Crystal record: BiAsTe3 (P21/m)

The starting structure is a calculated one from the Alexandria database (agm005830026).

Method
The geometry is from PBEsol (our DFT code, 420 eV cutoff) under symmetry constraints. Single-point runs followed with the hybrid HSE06 (our DFT code) and r2SCAN (VASP). Values from the machine-learned potential SevenNet-l3i5 follow a separate relaxation.

Computing times, on virtual CPUs of a shared Intel Xeon server
Method | k-points | One run
PBEsol (our DFT code) | 6×4×3 | 3.2 min on 1 CPU
r2SCAN (VASP) | 6×4×3 | not given
MS-B86bl (VASP) | 6×4×3 | not given
HSE06 (our DFT code) | 4×2×2 | 1.8 min on 2 CPUs
HISS (our DFT code) | 4×2×2 | 2.1 min on 2 CPUs
SevenNet-l3i5 | n/a | under 1 s on 1 CPU
One run is the wall time to compute the 10-atom cell from scratch, at fixed geometry with those k-points, plus any analysis of its bands, orbitals and charges, which differs between methods. Semilocal runs correct the energies, forces and stresses of HSE06 (our DFT code) and HISS (our DFT code) for a coarse k-mesh, and a single run's time leaves them out.

Spin-orbit coupling is left out of the properties listed below, though the crystal holds Bi and Te. The HSE06 k-mesh is coarse, which can put its gap about 0.05 eV off.

Structure
The crystal is monoclinic (P21/m). Its primitive cell in POSCAR format:
BiAsTe3
1.0
0 -4.1569 0
-7.0741 0 -0.0923
1.9811 -0.0001 -10.8168
As Te Bi
2 6 2
Direct
0.25 0.7316 0.5022
0.75 0.2684 0.4978
0.25 0.4521 0.6511
0.75 0.5479 0.3489
0.25 0.2678 0.9696
0.75 0.7322 0.0304
0.25 0.0455 0.3466
0.75 0.9545 0.6534
0.25 0.8514 0.8551
0.75 0.1486 0.1449

Bi has 6 Te at 3.00 to 3.30 Å.

Properties
Property | PBEsol | HSE06 | SevenNet-l3i5 | r2SCAN
Band gap (eV) | 0.43 | 0.81 | n/a | 0.61
Formation energy (eV/atom) | −0.069 | n/a | −0.104 | n/a
Volume per atom (Å³) | 31.88 | n/a | 35.32 | n/a
Bulk modulus (GPa) | 28 | n/a | 19 | n/a
Harmonic-mean electron mass (m_e) | 0.162 | 0.178 | n/a | 0.178
Harmonic-mean hole mass (m_e) | 0.48 | 0.47 | n/a | 0.48
Shear modulus (GPa) | 13 | n/a | 6 | n/a

In PBEsol the gap is indirect; the valence edge is mainly Te p; the conduction edge is mainly Bi p and As p.

Stability
At 0 K, PBEsol finds no imaginary vibration at the zone centre.